Relaxed structures: Ca2TiCrO6

In Ca2TiCrO6, every Ca atom was replaced by Mg, Sr or Pb. Each began in the structure of Ca2TiCrO6, and the atoms and the lattice relaxed within its symmetry.

Sr2TiCrO6 (P4/mmm), spin-polarized, relaxed in PBE (VASP):
{"group": "P4/mmm", "cell": {"a": 3.89, "c": 7.807}, "sites": [["Cr", "1c", 0.5, 0.5, 0], ["O", "2e", 0, 0.5, 0.5], ["O", "2f", 0, 0.5, 0], ["O", "2h", 0.5, 0.5, 0.2464], ["Sr", "2g", 0, 0, 0.2465], ["Ti", "1d", 0.5, 0.5, 0.5]]}

Pb2TiCrO6 (P4/mmm), held on the lattice of Ca2TiCrO6, spin-polarized, relaxed in PBE (VASP):
{"group": "P4/mmm", "cell": {"a": 3.83, "c": 7.688}, "sites": [["Cr", "1c", 0.5, 0.5, 0], ["O", "2e", 0, 0.5, 0.5], ["O", "2f", 0, 0.5, 0], ["O", "2h", 0.5, 0.5, 0.2459], ["Pb", "2g", 0, 0, 0.246], ["Ti", "1d", 0.5, 0.5, 0.5]]}
